Eu2MoB2 (Pnma)

The starting structure is that of Nd2ReC2 (Pnma), with Nd replaced by Eu, C replaced by B, and Re replaced by Mo.

VASP relaxed the atoms and the lattice in PBE+U, with PBE PAW potentials (B, Mo_pv, Eu), a 520 eV cutoff, Gaussian smearing of 0.1 eV, U = 6 eV on Eu f and 4×5×3 k-points along the computed cell's own vectors. The spins are collinear and spin–orbit coupling is left out, so no moment has an orbital part. An atom's moment is the part within a sphere round it, so the atoms' moments needn't add up to the cell's. In a test, a search of spin orders like the one below ended with antiparallel spins for three in four known antiferromagnets, and with parallel ones for seven in eight ferromagnets.

Computing times, on virtual CPUs of a shared Intel Xeon server
Method | k-points | Work | Runs | Total CPU time
PBE+U (VASP) | 4×5×3 | 1 cell of 20 atoms, relaxed | 7 | 78 h
A total includes any relaxation, mostly from another method's geometry, and further runs for band edges, spin states, other properties or references, whose cells and meshes can differ.

A machine-learned potential finds that the relaxed structure, once disturbed, distorts and gains about 55 meV per atom or more. The PBE+U formation energy is against the pure elements, each relaxed by the same method, and has no fitted corrections. In a test on known compounds, such values lay typically 0.05 eV per atom from measured enthalpies, and over 0.18 in one case of ten.

Net spin moment of the 20-atom cell: PBE+U gives 56.93 μB
Formation energy: PBE+U gives 0.491 eV/atom
Volume: PBE+U gives 22.42 Å³ per atom

In PBE+U the state given has parallel spins, and no gap or one of under 0.1 eV. Its spins started with sizes of 7 μB on Eu. The crystal was first relaxed from a start with parallel spins, and two other patterns of signs were then tried at that geometry. The first state is the one given. The nearest other had antiparallel spins that don't cancel, with a net moment of 42.76 μB for this cell, and lay 6 meV per atom of Eu above it. So small a difference leaves the true order open. The relaxation kept the symmetry of the atoms and their starting spins. Any distortions of under 0.02 Å were then averaged out.

As the formation energy is positive, the crystal is unstable against its elements in this method.

The crystal is orthorhombic (Pnma). Its 20-atom cell in fractional coordinates:
a, b, c = 7.217, 5.672, 10.952 Å; α, β, γ = 90°, 90°, 90°
B 0.2008 0.25 0.0244
B 0.2992 0.75 0.5244
B 0.7008 0.25 0.4756
B 0.7992 0.75 0.9756
B 0.5455 0.25 0.7607
B 0.9545 0.75 0.2607
B 0.0455 0.25 0.7393
B 0.4545 0.75 0.2393
Mo 0.7787 0.25 0.6492
Mo 0.7213 0.75 0.1492
Mo 0.2787 0.25 0.8508
Mo 0.2213 0.75 0.3508
Eu 0.966 0.25 0.2755
Eu 0.534 0.75 0.7755
Eu 0.466 0.25 0.2245
Eu 0.034 0.75 0.7245
Eu 0.3036 0.25 0.5441
Eu 0.1964 0.75 0.0441
Eu 0.8036 0.25 0.9559
Eu 0.6964 0.75 0.4559

Spin moments in μB, in the same order of atoms:
PBE+U: 0.04 0.04 0.04 0.04 0.06 0.06 0.06 0.06 −0.28 −0.28 −0.28 −0.28 6.73 6.73 6.73 6.73 6.70 6.70 6.70 6.70